Relaxed structures: HfZrO4

In HfZrO4, every Zr atom was replaced by Ti, V or Sn. Each began in the structure of HfZrO4, and the atoms and the lattice relaxed within its symmetry.

HfVO4 (R-3m), spin-polarized, unstable to distortion according to a learned potential, relaxed in PBEsol (GPAW) (doubtful):
{"group": "R-3m", "cell": {"a": 3.48, "c": 16.714}, "sites": [["Hf", "3a", 0, 0, 0], ["O", "6c", 0, 0, 0.1317], ["O", "6c", 0, 0, 0.3789], ["V", "3b", 0, 0, 0.5]]}

HfSnO4 (R-3m), unstable to distortion according to a learned potential, relaxed in PBEsol (GPAW):
{"group": "R-3m", "cell": {"a": 3.527, "c": 18.076}, "sites": [["Hf", "3a", 0, 0, 0], ["O", "6c", 0, 0, 0.1241], ["O", "6c", 0, 0, 0.3756], ["Sn", "3b", 0, 0, 0.5]]}
